Relaxed structures: Fe2OSe

Biaxial strain was applied to Fe2OSe in the (001) plane. Positive strain is tensile. Indices refer to the conventional cell of the ordered crystal (Cmmm). On the tetragonal axes of the simpler crystal in which O and Se aren't told apart, (001) is of the type {001}. The atoms and the rest of the lattice relaxed, so that the only stress is the imposed one.

Fe2OSe (Cmmm), -1% biaxial strain in the (001) plane, spin-polarized, relaxed in PBEsol:
{"group": "Cmmm", "cell": {"a": 5.369, "b": 5.385, "c": 3.636}, "sites": [["Fe", "4f", 0.25, 0.25, 0.5], ["O", "2c", 0, 0.5, 0.5], ["Se", "2a", 0, 0, 0]]}

Fe2OSe (Cmmm), +1% biaxial strain in the (001) plane, spin-polarized, relaxed in PBEsol:
{"group": "Cmmm", "cell": {"a": 5.478, "b": 5.494, "c": 3.509}, "sites": [["Fe", "4f", 0.25, 0.25, 0.5], ["O", "2c", 0, 0.5, 0.5], ["Se", "2a", 0, 0, 0]]}

Fe2OSe (Cmmm), +2% biaxial strain in the (001) plane, spin-polarized, relaxed in PBEsol:
{"group": "Cmmm", "cell": {"a": 5.532, "b": 5.548, "c": 3.448}, "sites": [["Fe", "4f", 0.25, 0.25, 0.5], ["O", "2c", 0, 0.5, 0.5], ["Se", "2a", 0, 0, 0]]}

Fe2OSe (Cmmm), +2% biaxial strain in the (001) plane, other dimensions held, spin-polarized, relaxed in PBEsol:
{"group": "Cmmm", "cell": {"a": 5.532, "b": 5.548, "c": 3.574}, "sites": [["Fe", "4f", 0.25, 0.25, 0.5], ["O", "2c", 0, 0.5, 0.5], ["Se", "2a", 0, 0, 0]]}
